Cubic TiPd2Hg from first principles

TiPd2Hg was modelled from TiPd2Zn (Fm-3m) by replacing Zn by Hg.

Structure relaxed by PBEsol in the program VASP. Also run on that structure: MS2 (GPAW). Relaxed separately: the machine-learned potential PET-OMAD-S.

Computing times, on virtual CPUs of a shared server
Method | k-points | One run
PBEsol (VASP) | 10×10×10 | not given
MS2 (GPAW) | 10×10×10 | 2.7 min on 2 CPUs
PET-OMAD-S | n/a | under 1 s on 1 CPU
One run is the wall time to compute the 4-atom cell from scratch, at fixed geometry with those k-points, plus any analysis of its bands, orbitals and charges, which differs between methods.

A machine-learned potential finds that this structure, once disturbed, distorts and gains at least 56 meV per atom. The density of states is a broadened average over interpolated bands, and can be 20% or more from the value at the Fermi level itself. PBEsol: This metal's shear constants change too much with the k-mesh or smearing to give. The Fermi velocity is from interpolated bands, which at times puts it 10 to 20% too low.

Cubic, Fm-3m (No. 225), with a = 6.353 Å
Ti 4b (0, 0, 1/2)
Hg 4a (0, 0, 0)
Pd 8c (1/4, 1/4, 1/4)

At 0 K, PET-OMAD-S finds it unstable against strain.

Formation energy (eV/atom): PBEsol gives −0.412, PET-OMAD-S gives −0.437
Volume per atom (Å³): PBEsol gives 16.02, PET-OMAD-S gives 15.97
Bulk modulus (GPa): PBEsol gives 169
Density of states at E_F (states/eV per atom): PBEsol gives 0.85, MS2 gives 0.72
Highest phonon at Γ (cm⁻¹): PBEsol gives 178, PET-OMAD-S gives 170
Mean Fermi velocity (10⁵ m/s): PBEsol gives 3.5, MS2 gives 4.1

It has no band gap in PBEsol, and the states at the Fermi level are mainly Ti d and Pd d.